Relaxed structures: SiGe

In SiGe, one Si atom in 16 was replaced by Co, Ga or Sb. All runs used one cell of 32 atoms, in which the atoms and the lattice relaxed.

SiGe (C2/c), relaxed in PBE (GPAW):
{"group": "C2/c", "cell": {"a": 7.946, "b": 7.933, "c": 6.86, "beta": 125.28}, "sites": [["Ge", "8f", 0.067, 0.3708, 0.1251], ["Si", "8f", 0.0584, 0.1205, 0.6251]]}

Co substituting for Si in SiGe (C2/c), 1 in 16, spin-polarized, relaxed in PBE (GPAW):
32
Lattice="7.9451 -0.0093 -0.0079 3.9575 7.9056 5.5648 3.9761 -7.9123 5.5613" pbc="T T T"
Ge 5.904 0.953 0.698
Si 3.845 1.024 1.999
Ge 8.05 0.956 1.988
Si 7.907 -2.951 2.084
Si 7.987 -1.018 3.443
Ge 3.92 -0.939 3.447
Ge 7.916 2.983 3.449
Si 4.016 -4.991 3.504
Ge 7.887 -4.936 3.505
Si 3.987 2.908 3.452
Ge 5.988 -0.954 4.835
Si 9.892 -1.03 4.849
Si 5.918 2.912 4.837
Ge 9.96 -4.927 4.857
Ge 9.961 2.989 4.854
Si 9.892 6.882 4.866
Si 5.911 -5.099 4.953
Si 9.961 -2.939 6.247
Co 5.993 -6.889 6.276
Ge 5.927 -3.024 6.261
Ge 9.89 0.945 6.252
Si 5.99 1.019 6.266
Ge 5.913 4.905 6.262
Si 9.95 4.966 6.256
Si 11.877 -2.932 7.641
Ge 11.945 0.944 7.645
Ge 7.987 -2.997 7.655
Si 7.91 1.019 7.655
Ge 7.97 4.895 7.654
Si 11.944 -1.024 9.054
Ge 7.924 -0.949 9.072
Ge 9.978 -0.861 10.514

Ga substituting for Si in SiGe (C2/c), 1 in 16, relaxed in PBE (GPAW):
32
Lattice="7.9532 0.0053 -0.0095 3.9751 7.9276 5.6344 3.9646 -7.921 5.6325" pbc="T T T"
Ge 5.932 0.956 0.723
Si 7.925 -2.908 2.09
Ge 7.982 0.957 2.128
Si 3.968 1.031 2.153
Ge 7.917 -4.895 3.492
Ge 3.953 -0.954 3.546
Si 7.961 -1.016 3.534
Si 4.024 2.937 3.547
Ge 7.896 2.998 3.531
Si 5.921 -4.953 4.861
Ge 9.966 -4.922 4.917
Si 9.898 -1.023 4.923
Ge 9.968 3.015 4.922
Si 9.906 6.91 4.916
Ge 5.993 -0.966 4.959
Si 5.928 2.956 4.958
Ga 5.996 -6.885 6.329
Ge 5.918 -3.03 6.329
Si 9.963 -2.939 6.334
Si 5.991 1.03 6.344
Ge 9.9 0.964 6.332
Ge 5.924 4.954 6.324
Si 9.968 5.002 6.335
Ge 7.966 -3.022 7.728
Si 11.891 -2.952 7.728
Si 7.911 1.03 7.744
Ge 11.958 0.963 7.741
Ge 7.968 4.951 7.726
Ge 7.908 -0.973 9.14
Si 11.952 -1.04 9.132
Si 7.97 2.963 9.133
Ge 9.965 -0.952 10.516

Sb substituting for Si in SiGe (C2/c), 1 in 16, relaxed in PBE (GPAW):
32
Lattice="8.014 0.0059 -0.0158 4.0017 7.9926 5.6374 3.99 -7.9916 5.6443" pbc="T T T"
Si 7.968 -2.936 2.092
Si 4.12 1.035 2.234
Ge 7.878 0.969 2.239
Si 8.024 -1.066 3.558
Ge 3.979 -0.992 3.569
Si 4.057 2.992 3.564
Ge 7.957 3.078 3.56
Si 5.966 -4.876 4.8
Ge 10.048 -4.934 4.918
Si 9.972 -1.031 4.929
Ge 10.054 3.035 4.928
Si 9.978 6.942 4.914
Ge 6.042 -0.964 4.969
Si 5.97 2.965 4.964
Sb 6.017 -6.96 6.346
Ge 9.951 -7.024 6.305
Si 10.039 -2.948 6.338
Ge 9.965 0.966 6.335
Si 10.045 5.035 6.332
Ge 5.958 -3.021 6.36
Si 6.038 1.042 6.351
Ge 5.961 4.946 6.365
Ge 8.041 -3.049 7.74
Si 11.968 -2.967 7.73
Si 7.969 1.043 7.74
Ge 12.045 0.969 7.726
Ge 8.047 4.982 7.738
Ge 7.917 -0.971 9.119
Si 12.071 -1.04 9.113
Si 8.006 2.978 9.124
Ge 12.002 3.049 9.11
Ge 10.029 -1.133 10.427
